Relaxed structures: SnGeCO

In SnGeCO, every Sn atom was replaced by Ca, Sr, Cd or Ba. Each began in the structure of SnGeCO, and the atoms and the lattice relaxed within its symmetry.

CdGeCO (R3m), held on the lattice of SnGeCO, relaxed in PBEsol (VASP):
{"group": "R3m", "cell": {"a": 3.68, "c": 14.937}, "sites": [["C", "3a", 0, 0, 0.8761], ["Cd", "3a", 0, 0, 0.512], ["Ge", "3a", 0, 0, 0.0018], ["O", "3a", 0, 0, 0.3601]]}
